Crystal record: Li2CdSnBr6 (R3)

This crystal was modelled from Na2CdSnBr6 (R3) by replacing Na by Li.

Structure relaxed by PBEsol in our DFT code. Also run on that structure: G0W0@r2SCAN (VASP). Relaxed separately: the machine-learned potential PET-MAD-S 1.6.

Computing times, on virtual CPUs of a shared AMD EPYC server
Method | k-points | One run
PBEsol (our DFT code) | 4×4×4 | 23 s on 1 CPU
r2SCAN (our DFT code) | 4×4×4 | 22 s on 1 CPU
Hartree-Fock (VASP) | 2×2×2 | not given
HSE06 (our DFT code) | 2×2×2 | 38 s on 1 CPU
G0W0@r2SCAN (VASP) | 2×2×2 | not given
evGW0@r2SCAN (VASP) | 2×2×2 | not given
PET-MAD-S 1.6 | n/a | under 1 s on 1 CPU
One run is the wall time to compute the 10-atom cell from scratch, at fixed geometry with those k-points, plus any analysis of its bands, orbitals and charges, which differs between methods.

The G0W0@r2SCAN gap is rough, as its basis and k-mesh aren't fully converged. The formation energy's elemental references include the Br2 molecule.

The crystal is trigonal (R3). Its primitive cell in extended XYZ format, in Å:
10
Lattice="3.4803 2.0093 6.3636 -3.4803 2.0093 6.3636 0 -4.0187 6.3636" pbc="T T T"
Li 0 0 18.977
Li 0 0 9.441
Br -1.055 2.038 10.912
Br 2.293 -0.105 10.912
Br -1.238 -1.933 10.912
Br 0.862 -1.938 7.651
Br -2.109 0.222 7.651
Br 1.247 1.716 7.651
Cd 0 0 5.809
Sn 0 0 15.32

Property | Method and value
Band gap (eV) | PBEsol gives 2.40, G0W0@r2SCAN gives 4.08
Formation energy (eV/atom) | PBEsol gives −1.212, PET-MAD-S 1.6 gives −1.341
Volume per atom (Å³) | PBEsol gives 26.70, PET-MAD-S 1.6 gives 27.52
Mean static permittivity | PBEsol gives 15.3
Bulk modulus (GPa) | PBEsol gives 26, PET-MAD-S 1.6 gives 24
Harmonic-mean hole mass (m_e) | PBEsol gives 1.88

In PBEsol the gap is indirect; the valence edge is mainly Br p and Sn s; the conduction edge is mainly Cd s, Sn p and Br p. The self-consistent evGW0@r2SCAN in the program VASP gives a band gap of 4.21 eV. Hartree-Fock typically makes a semiconductor's gap 5.9 eV too wide. Hartree-Fock in the program VASP disagrees on the band gap, giving 9.13 eV.

At 0 K, PBEsol finds no imaginary vibration at the zone centre.